Relaxed structures: InTe

One point defect at a time was put into a sheet of InTe: In vacancy; Te vacancy. The perfect cell has 36 atoms. Its lattice was held, and the atoms relaxed.

A sheet of InTe, relaxed in r2SCAN:
36
Lattice="13.0392 0 0 -6.5196 11.2923 0 0 0 18.6169" pbc="T T F"
Te 2.173 1.255 6.549
Te 6.52 1.255 6.549
Te 10.866 1.255 6.549
Te 0 5.019 6.549
Te 4.346 5.019 6.549
Te 8.693 5.019 6.549
Te -2.173 8.783 6.549
Te 2.173 8.783 6.549
Te 6.52 8.783 6.549
In 0 0 7.915
In 4.346 0 7.915
In 8.693 0 7.915
In -2.173 3.764 7.915
In 2.173 3.764 7.915
In 6.52 3.764 7.915
In -4.346 7.528 7.915
In 0 7.528 7.915
In 4.346 7.528 7.915
In 0 0 10.702
In 4.346 0 10.702
In 8.693 0 10.702
In -2.173 3.764 10.702
In 2.173 3.764 10.702
In 6.52 3.764 10.702
In -4.346 7.528 10.702
In 0 7.528 10.702
In 4.346 7.528 10.702
Te 0 2.509 12.068
Te 4.346 2.509 12.068
Te 8.693 2.509 12.068
Te -2.173 6.274 12.068
Te 2.173 6.274 12.068
Te 6.52 6.274 12.068
Te -4.346 10.038 12.068
Te 0 10.038 12.068
Te 4.346 10.038 12.068

A neutral In vacancy in a sheet of InTe, 36-atom cell, spin-polarized, relaxed in r2SCAN:
35
Lattice="13.0392 0 0 -6.5196 11.2923 0 0 0 18.6169" pbc="T T F"
Te 6.52 1.276 6.482
Te 4.365 5.008 6.482
Te 8.674 5.008 6.482
Te 0 5.029 6.637
Te -2.165 8.778 6.637
Te 2.165 8.778 6.637
Te 1.93 1.114 7.223
Te 11.109 1.114 7.223
Te 6.52 9.063 7.223
In 6.52 3.764 7.889
In 4.427 0.018 7.96
In 8.612 0.018 7.96
In 2.229 3.825 7.96
In 10.81 3.825 7.96
In 4.322 7.449 7.96
In 8.718 7.449 7.96
In 0 7.528 8.002
In 0 0 9.349
In -2.198 3.843 10.738
In 2.198 3.843 10.738
In 6.52 3.764 10.696
In -4.29 7.467 10.738
In 4.29 7.467 10.738
In -2.092 11.274 10.738
In 2.092 11.274 10.738
In 0 7.528 10.808
Te 0 2.229 11.474
Te -4.589 10.178 11.474
Te 4.589 10.178 11.474
Te 4.355 2.514 12.061
Te 8.684 2.514 12.061
Te 6.52 6.264 12.061
Te -2.154 6.284 12.216
Te 2.154 6.284 12.216
Te 0 10.016 12.216

A neutral In vacancy in a sheet of InTe, 36-atom cell, spin-polarized, relaxed in PBEsol:
35
Lattice="12.8952 0 0 -6.4476 11.1676 0 0 0 18.6169" pbc="T T F"
Te 6.448 1.263 6.469
Te 4.318 4.952 6.469
Te 8.578 4.952 6.469
Te 0 4.98 6.633
Te -2.135 8.677 6.633
Te 2.135 8.677 6.633
Te 1.883 1.087 7.233
Te 11.012 1.087 7.233
Te 6.448 8.993 7.233
In 6.448 3.723 7.892
In 4.382 0.017 7.966
In 8.513 0.017 7.966
In 2.206 3.787 7.966
In 10.689 3.787 7.966
In 0 7.445 8.026
In 4.271 7.364 7.966
In 8.624 7.364 7.966
In 0 0 9.349
In 6.448 3.723 10.672
In -2.176 3.804 10.731
In 2.176 3.804 10.731
In -4.242 7.381 10.731
In 4.242 7.381 10.731
In -2.065 11.151 10.731
In 2.065 11.151 10.731
In 0 7.445 10.805
Te 0 2.175 11.465
Te -4.564 10.08 11.465
Te 4.564 10.08 11.465
Te 4.313 2.49 12.065
Te 8.582 2.49 12.065
Te 6.448 6.187 12.065
Te -2.13 6.215 12.228
Te 2.13 6.215 12.228
Te 0 9.904 12.228

A neutral Te vacancy in a sheet of InTe, 36-atom cell, relaxed in r2SCAN:
35
Lattice="13.0392 0 0 -6.5196 11.2923 0 0 0 18.6169" pbc="T T F"
Te 2.173 8.783 6.509
Te 6.383 1.246 6.604
Te 11.003 1.246 6.604
Te 0.076 4.905 6.604
Te 4.271 4.905 6.604
Te 8.693 5.019 6.59
Te -2.234 8.906 6.604
Te 6.58 8.906 6.604
In 8.693 0.01 7.856
In 0.372 0.215 7.904
In 3.975 0.215 7.904
In 2.173 3.335 7.904
In -2.16 3.756 7.939
In 6.506 3.756 7.939
In -4.346 7.544 7.939
In -0.008 7.523 7.856
In 4.355 7.523 7.856
In 8.693 0.043 10.639
In -0.037 7.507 10.639
In 4.384 7.507 10.639
In 0.097 0.056 10.719
In 4.249 0.056 10.719
In 2.173 3.652 10.719
In -2.166 3.76 10.728
In 6.513 3.76 10.728
In -4.346 7.536 10.728
Te 2.173 6.245 11.93
Te -0.025 10.052 11.93
Te 4.372 10.052 11.93
Te 8.693 2.5 12.083
Te -2.165 6.278 12.083
Te 6.511 6.278 12.083
Te -0.02 2.521 12.162
Te 4.367 2.521 12.162
Te -4.346 10.014 12.162
